Relaxed structures: IrPdNi2Si2

One point defect at a time was put into IrPdNi2Si2: Pd-on-Si antisite (next to 1 Ir, 4 Ni and 4 Pd); Ni-on-Pd antisite; Pd-on-Ir antisite. The perfect cell has 24 atoms. Its lattice was held, and the atoms relaxed.

A neutral Pd-on-Si antisite (next to 1 Ir, 4 Ni and 4 Pd) in IrPdNi2Si2 (P4mm), 24-atom cell, relaxed in r2SCAN:
{"group": "I4mm", "cell": {"a": 6.993, "c": 12.108}, "sites": [["Ir", "2a", 0, 0, 0.341], ["Ir", "2a", 0, 0, 0.8236], ["Ir", "4b", 0, 0.5, 0.32], ["Ni", "8d", 0, 0.2529, 0.9936], ["Ni", "8d", 0, 0.2532, 0.5004], ["Pd", "2a", 0, 0, 0.1362], ["Pd", "8c", 0.2358, 0.2358, 0.681], ["Si", "2a", 0, 0, 0.6219], ["Si", "4b", 0, 0.5, 0.124], ["Si", "8c", 0.2493, 0.2493, 0.3741]]}

A neutral Pd-on-Si antisite (next to 1 Ir, 4 Ni and 4 Pd) in IrPdNi2Si2 (P4mm), 24-atom cell, relaxed in PBEsol:
{"group": "I4mm", "cell": {"a": 6.967, "c": 12.1}, "sites": [["Ir", "2a", 0, 0, 0.34], ["Ir", "2a", 0, 0, 0.8232], ["Ir", "4b", 0, 0.5, 0.3202], ["Ni", "8d", 0, 0.2525, 0.9937], ["Ni", "8d", 0, 0.253, 0.5005], ["Pd", "2a", 0, 0, 0.1361], ["Pd", "8c", 0.2363, 0.2363, 0.681], ["Si", "2a", 0, 0, 0.6222], ["Si", "4b", 0, 0.5, 0.1243], ["Si", "8c", 0.2492, 0.2492, 0.3739]]}

A neutral Ni-on-Pd antisite in IrPdNi2Si2 (P4mm), 24-atom cell, relaxed in r2SCAN:
{"group": "I4mm", "cell": {"a": 6.993, "c": 12.108}, "sites": [["Ir", "8c", 0.2412, 0.2412, 0.5693], ["Ni", "2a", 0, 0, 0.4301], ["Ni", "8d", 0, 0.248, 0.2487], ["Ni", "8d", 0, 0.2502, 0.7526], ["Pd", "2a", 0, 0, 0.9317], ["Pd", "4b", 0, 0.5, 0.4315], ["Si", "2a", 0, 0, 0.1239], ["Si", "2a", 0, 0, 0.6238], ["Si", "4b", 0, 0.5, 0.1267], ["Si", "8c", 0.2444, 0.2444, 0.3746]]}

A neutral Ni-on-Pd antisite in IrPdNi2Si2 (P4mm), 24-atom cell, relaxed in PBEsol:
{"group": "I4mm", "cell": {"a": 6.967, "c": 12.1}, "sites": [["Ir", "8c", 0.2415, 0.2415, 0.5694], ["Ni", "2a", 0, 0, 0.4304], ["Ni", "8d", 0, 0.2481, 0.2486], ["Ni", "8d", 0, 0.2502, 0.7526], ["Pd", "2a", 0, 0, 0.9314], ["Pd", "4b", 0, 0.5, 0.4315], ["Si", "2a", 0, 0, 0.1234], ["Si", "2a", 0, 0, 0.6238], ["Si", "4b", 0, 0.5, 0.1264], ["Si", "8c", 0.2444, 0.2444, 0.3749]]}

A neutral Pd-on-Ir antisite in IrPdNi2Si2 (P4mm), 24-atom cell, relaxed in r2SCAN:
{"group": "I4mm", "cell": {"a": 6.993, "c": 12.108}, "sites": [["Ir", "2a", 0, 0, 0.8187], ["Ir", "4b", 0, 0.5, 0.3209], ["Ni", "8d", 0, 0.2498, 0.499], ["Ni", "8d", 0, 0.251, 0.0013], ["Pd", "2a", 0, 0, 0.3177], ["Pd", "8c", 0.2482, 0.2482, 0.1817], ["Si", "2a", 0, 0, 0.1204], ["Si", "2a", 0, 0, 0.6223], ["Si", "4b", 0, 0.5, 0.1253], ["Si", "8c", 0.2456, 0.2456, 0.8768]]}

A neutral Pd-on-Ir antisite in IrPdNi2Si2 (P4mm), 24-atom cell, relaxed in PBEsol:
{"group": "I4mm", "cell": {"a": 6.967, "c": 12.1}, "sites": [["Ir", "2a", 0, 0, 0.8188], ["Ir", "4b", 0, 0.5, 0.3208], ["Ni", "8d", 0, 0.2498, 0.4991], ["Ni", "8d", 0, 0.2509, 0.0012], ["Pd", "2a", 0, 0, 0.318], ["Pd", "8c", 0.2483, 0.2483, 0.1816], ["Si", "2a", 0, 0, 0.1211], ["Si", "2a", 0, 0, 0.6229], ["Si", "4b", 0, 0.5, 0.1253], ["Si", "8c", 0.2462, 0.2462, 0.8765]]}
